Relaxed structures: SrO2

In SrO2, one Sr atom in 12 was replaced by Cd, Ce or Bi. All runs used one cell of 36 atoms, in which the atoms and the lattice relaxed.

Ce substituting for Sr in SrO2 (Cmcm), 1 in 12, spin-polarized, relaxed in PBEsol:
{"group": "Amm2", "cell": {"a": 9.607, "b": 15.91, "c": 7.995}, "sites": [["Ce", "2a", 0, 0, 0.492], ["O", "4d", 0, 0.0464, 0.7834], ["O", "4d", 0, 0.0982, 0.3186], ["O", "4d", 0, 0.2341, 0.2828], ["O", "4e", 0.5, 0.0468, 0.7936], ["O", "4e", 0.5, 0.122, 0.3112], ["O", "4e", 0.5, 0.215, 0.3038], ["O", "8f", 0.2405, 0.0463, 0.5329], ["O", "8f", 0.2503, 0.1164, 0.0373], ["O", "8f", 0.2522, 0.2093, 0.0291], ["Sr", "2b", 0.5, 0, 0.4934], ["Sr", "4c", 0.2523, 0, 0.8367], ["Sr", "4d", 0, 0.1645, 0.0084], ["Sr", "4e", 0.5, 0.1661, 0.0058], ["Sr", "8f", 0.2395, 0.1713, 0.3323]]}

Ce substituting for Sr in SrO2 (Cmcm), 1 in 12, spin-polarized, relaxed in r2SCAN:
{"group": "Amm2", "cell": {"a": 9.671, "b": 15.842, "c": 8.122}, "sites": [["Ce", "2a", 0, 0, 0.4878], ["O", "4d", 0, 0.0469, 0.7809], ["O", "4d", 0, 0.1, 0.3216], ["O", "4d", 0, 0.2428, 0.2768], ["O", "4e", 0.5, 0.0474, 0.7913], ["O", "4e", 0.5, 0.1248, 0.3154], ["O", "4e", 0.5, 0.2188, 0.3013], ["O", "8f", 0.2415, 0.0468, 0.53], ["O", "8f", 0.2511, 0.1129, 0.0424], ["O", "8f", 0.2513, 0.2069, 0.0291], ["Sr", "2b", 0.5, 0, 0.4928], ["Sr", "4c", 0.2521, 0, 0.8307], ["Sr", "4d", 0, 0.16, 0.0146], ["Sr", "4e", 0.5, 0.1642, 0.0092], ["Sr", "8f", 0.2401, 0.173, 0.3324]]}

Bi substituting for Sr in SrO2 (Cmcm), 1 in 12, spin-polarized, relaxed in PBEsol:
{"group": "Amm2", "cell": {"a": 9.682, "b": 15.023, "c": 8.329}, "sites": [["Bi", "2a", 0, 0, 0.5013], ["O", "4d", 0, 0.0492, 0.8082], ["O", "4d", 0, 0.0882, 0.2881], ["O", "4d", 0, 0.2099, 0.3047], ["O", "4e", 0.5, 0.0495, 0.7993], ["O", "4e", 0.5, 0.1133, 0.2973], ["O", "4e", 0.5, 0.2122, 0.2994], ["O", "8f", 0.2455, 0.0496, 0.5384], ["O", "8f", 0.2508, 0.1216, 0.0295], ["O", "8f", 0.2509, 0.2204, 0.0351], ["Sr", "2b", 0.5, 0, 0.5119], ["Sr", "4c", 0.2483, 0, 0.831], ["Sr", "4d", 0, 0.1702, 0.0114], ["Sr", "4e", 0.5, 0.1696, 0.0077], ["Sr", "8f", 0.2469, 0.1643, 0.32]]}

Bi substituting for Sr in SrO2 (Cmcm), 1 in 12, spin-polarized, relaxed in r2SCAN:
{"group": "Amm2", "cell": {"a": 9.746, "b": 14.872, "c": 8.497}, "sites": [["Bi", "2a", 0, 0, 0.4992], ["O", "4d", 0, 0.05, 0.8094], ["O", "4d", 0, 0.0861, 0.2901], ["O", "4d", 0, 0.2122, 0.3051], ["O", "4e", 0.5, 0.0504, 0.7975], ["O", "4e", 0.5, 0.1127, 0.2965], ["O", "4e", 0.5, 0.2133, 0.2996], ["O", "8f", 0.2449, 0.0504, 0.5366], ["O", "8f", 0.251, 0.2213, 0.0367], ["O", "8f", 0.251, 0.1207, 0.0303], ["Sr", "2b", 0.5, 0, 0.5137], ["Sr", "4c", 0.2476, 0, 0.8265], ["Sr", "4d", 0, 0.1692, 0.0155], ["Sr", "4e", 0.5, 0.1691, 0.0105], ["Sr", "8f", 0.2473, 0.1648, 0.3178]]}
